Relaxed structures: TiRu

In TiRu, every Ti atom was replaced by Mo or W. Each began in the structure of TiRu, and the atoms and the lattice relaxed within its symmetry.

TiRu (Pm-3m), relaxed in SCAN (VASP):
{"group": "Pm-3m", "cell": {"a": 3.048}, "sites": [["Ru", "1b", 0.5, 0.5, 0.5], ["Ti", "1a", 0, 0, 0]]}

TiRu (Pm-3m), relaxed in mBEEF (VASP):
{"group": "Pm-3m", "cell": {"a": 3.059}, "sites": [["Ru", "1b", 0.5, 0.5, 0.5], ["Ti", "1a", 0, 0, 0]]}

TiRu (Pm-3m), relaxed in HISS (our DFT code):
{"group": "Pm-3m", "cell": {"a": 3.048}, "sites": [["Ru", "1b", 0.5, 0.5, 0.5], ["Ti", "1a", 0, 0, 0]]}

MoRu (Pm-3m), spin-polarized, unstable to distortion according to a learned potential, relaxed in r2SCAN (our DFT code):
{"group": "Pm-3m", "cell": {"a": 3.103}, "sites": [["Mo", "1a", 0, 0, 0], ["Ru", "1b", 0.5, 0.5, 0.5]]}

MoRu (Pm-3m), spin-polarized, unstable to distortion according to a learned potential, relaxed in LDA (our DFT code):
{"group": "Pm-3m", "cell": {"a": 3.057}, "sites": [["Mo", "1a", 0, 0, 0], ["Ru", "1b", 0.5, 0.5, 0.5]]}

MoRu (Pm-3m), spin-polarized, unstable to distortion according to a learned potential, relaxed in SCAN (VASP):
{"group": "Pm-3m", "cell": {"a": 3.085}, "sites": [["Mo", "1a", 0, 0, 0], ["Ru", "1b", 0.5, 0.5, 0.5]]}

MoRu (Pm-3m), spin-polarized, unstable to distortion according to a learned potential, relaxed in mBEEF (VASP):
{"group": "Pm-3m", "cell": {"a": 3.083}, "sites": [["Mo", "1a", 0, 0, 0], ["Ru", "1b", 0.5, 0.5, 0.5]]}

MoRu (Pm-3m), spin-polarized, unstable to distortion according to a learned potential, relaxed in HISS (our DFT code):
{"group": "Pm-3m", "cell": {"a": 3.088}, "sites": [["Mo", "1a", 0, 0, 0], ["Ru", "1b", 0.5, 0.5, 0.5]]}

MoRu (Pm-3m), spin-polarized, unstable to distortion according to a learned potential, relaxed in HSE06 (our DFT code):
{"group": "Pm-3m", "cell": {"a": 3.09}, "sites": [["Mo", "1a", 0, 0, 0], ["Ru", "1b", 0.5, 0.5, 0.5]]}

WRu (Pm-3m), spin-polarized, unstable to distortion according to a learned potential, relaxed in r2SCAN (our DFT code):
{"group": "Pm-3m", "cell": {"a": 3.109}, "sites": [["Ru", "1b", 0.5, 0.5, 0.5], ["W", "1a", 0, 0, 0]]}

WRu (Pm-3m), spin-polarized, unstable to distortion according to a learned potential, relaxed in LDA (our DFT code):
{"group": "Pm-3m", "cell": {"a": 3.07}, "sites": [["Ru", "1b", 0.5, 0.5, 0.5], ["W", "1a", 0, 0, 0]]}

WRu (Pm-3m), spin-polarized, unstable to distortion according to a learned potential, relaxed in SCAN (VASP):
{"group": "Pm-3m", "cell": {"a": 3.077}, "sites": [["Ru", "1b", 0.5, 0.5, 0.5], ["W", "1a", 0, 0, 0]]}

WRu (Pm-3m), spin-polarized, unstable to distortion according to a learned potential, relaxed in mBEEF (VASP):
{"group": "Pm-3m", "cell": {"a": 3.084}, "sites": [["Ru", "1b", 0.5, 0.5, 0.5], ["W", "1a", 0, 0, 0]]}

WRu (Pm-3m), spin-polarized, unstable to distortion according to a learned potential, relaxed in HISS (our DFT code):
{"group": "Pm-3m", "cell": {"a": 3.099}, "sites": [["Ru", "1b", 0.5, 0.5, 0.5], ["W", "1a", 0, 0, 0]]}

WRu (Pm-3m), spin-polarized, unstable to distortion according to a learned potential, relaxed in HSE06 (our DFT code):
{"group": "Pm-3m", "cell": {"a": 3.103}, "sites": [["Ru", "1b", 0.5, 0.5, 0.5], ["W", "1a", 0, 0, 0]]}

WRu (Pm-3m), held on the lattice of TiRu, spin-polarized, relaxed in r2SCAN (our DFT code):
{"group": "Pm-3m", "cell": {"a": 3.066}, "sites": [["Ru", "1b", 0.5, 0.5, 0.5], ["W", "1a", 0, 0, 0]]}

WRu (Pm-3m), held on the lattice of TiRu, spin-polarized, relaxed in LDA (our DFT code):
{"group": "Pm-3m", "cell": {"a": 3.021}, "sites": [["Ru", "1b", 0.5, 0.5, 0.5], ["W", "1a", 0, 0, 0]]}

WRu (Pm-3m), held on the lattice of TiRu, spin-polarized, relaxed in SCAN (VASP):
{"group": "Pm-3m", "cell": {"a": 3.048}, "sites": [["Ru", "1b", 0.5, 0.5, 0.5], ["W", "1a", 0, 0, 0]]}

WRu (Pm-3m), held on the lattice of TiRu, spin-polarized, relaxed in mBEEF (VASP):
{"group": "Pm-3m", "cell": {"a": 3.06}, "sites": [["Ru", "1b", 0.5, 0.5, 0.5], ["W", "1a", 0, 0, 0]]}

WRu (Pm-3m), held on the lattice of TiRu, spin-polarized, relaxed in HISS (our DFT code):
{"group": "Pm-3m", "cell": {"a": 3.048}, "sites": [["Ru", "1b", 0.5, 0.5, 0.5], ["W", "1a", 0, 0, 0]]}

WRu (Pm-3m), held on the lattice of TiRu, spin-polarized, relaxed in HSE06 (our DFT code):
{"group": "Pm-3m", "cell": {"a": 3.056}, "sites": [["Ru", "1b", 0.5, 0.5, 0.5], ["W", "1a", 0, 0, 0]]}
